Trigonal W2GeSiO8 from first principles

This crystal was modelled from Sn2GeSiO8 (P3m1; itself made from SiO2 by substitution) by replacing Sn by Hf, then replacing Hf by W.

Quantum ESPRESSO relaxed the cell in PBEsol, with PseudoDojo 0.4.1 norm-conserving PBEsol pseudopotentials, cutoffs of 80 Ry for the orbitals and 320 Ry for the density, and Gaussian smearing of 0.1 eV. A copy was also relaxed with the machine-learned potential MACE-MPA-0.

Computing times, on virtual CPUs of a shared server
Method | k-points | One run
PBEsol (Quantum ESPRESSO) | 6×6×3 | 2.5 min on 8 CPUs
r2SCAN (VASP) | 6×6×3 | not given
MACE-MPA-0 | n/a | under 1 s on 1 CPU
One run is the wall time to compute the 12-atom cell from scratch, at fixed geometry with those k-points, plus any analysis of its bands, orbitals and charges, which differs between methods.

A machine-learned potential finds that this structure, once disturbed, distorts and gains at least 71 meV per atom.

The crystal is trigonal (P3m1). Its primitive cell in fractional coordinates:
a, b, c = 5.46, 5.46, 10.138 Å; α, β, γ = 90°, 90°, 120°
O 0.3445 0.1722 0.005
O 0.8336 0.6671 0.4966
O 0.8336 0.1664 0.4966
O 0.8278 0.1722 0.005
O 0 0 0.7778
O 0.6667 0.3333 0.2165
O 0.3329 0.1664 0.4966
O 0.8278 0.6555 0.005
Si 0.6667 0.3333 0.0562
Ge 0 0 0.9497
W 0.6667 0.3333 0.4015
W 0 0 0.5933

Property | PBEsol | MACE-MPA-0
Formation energy (eV/atom) | −1.725 | n/a
Volume per atom (Å³) | 21.81 | 23.09

It has no band gap in PBEsol, and the states at the Fermi level are mainly W d.

At 0 K, MACE-MPA-0 finds it unstable, with imaginary vibration at the zone centre (down to 77i cm⁻¹).